Trigonal Ga2AlPAs2 from first principles

The starting structure is that of GaAs (F-43m), with 1/3 of the Ga replaced by Al and 1/3 of the As replaced by P in one ordered arrangement.

VASP relaxed the cell in PBE, with PBE PAW potentials (Al, P, Ga_d, As), a 450 eV cutoff, Gaussian smearing of 0.02 eV. That geometry also served for the hybrid PBE0@PBE (GPAW) and r2SCAN (GPAW). A copy was also relaxed with the machine-learned potential PET-OMAD-S.

Computing times, on virtual CPUs of a shared server
Method | k-points | One run
PBE (VASP) | 7×7×3 | not given
r2SCAN (GPAW) | 7×7×3 | 40 s on 2 CPUs
PBE0@PBE (GPAW) | 4×4×2 | 39 s on 1 CPU
PET-OMAD-S | n/a | under 1 s on 1 CPU
One run is the wall time to compute the 6-atom cell from scratch, at fixed geometry with those k-points, plus any analysis of its bands, orbitals and charges, which differs between methods.

The formation energy's elemental references include orthorhombic P.

Band gap (eV): PBE gives 0.77, PBE0@PBE gives 2.23, r2SCAN gives 1.24
Formation energy (eV/atom): PBE gives −0.413, PET-OMAD-S gives −0.375
Volume per atom (Å³): PBE gives 22.70, PET-OMAD-S gives 21.90
Bulk modulus (GPa): PBE gives 68, PET-OMAD-S gives 69
Harmonic-mean electron mass (m_e): PBE gives 0.069, r2SCAN gives 0.101
Harmonic-mean hole mass (m_e): PBE gives 0.15, r2SCAN gives 0.19
Shear modulus (GPa): PBE gives 43, PET-OMAD-S gives 38

In PBE the gap is direct; the valence edge is mainly As p; the conduction edge is mainly Ga s and P s.

At 0 K, PBE finds no imaginary vibration at the zone centre.

The crystal is trigonal, P3m1 (No. 156), with a = 4.006 Å, c = 9.803 Å. Its sites are Al 1b (1/3, 2/3, 0.327); P 1b (1/3, 2/3, 0.084); Ga 1a (0, 0, 0.007), 1c (2/3, 1/3, 0.666); As 1a (0, 0, 0.753), 1c (2/3, 1/3, 0.413). Al has 3 As at 2.46 and 1 P at 2.38 Å.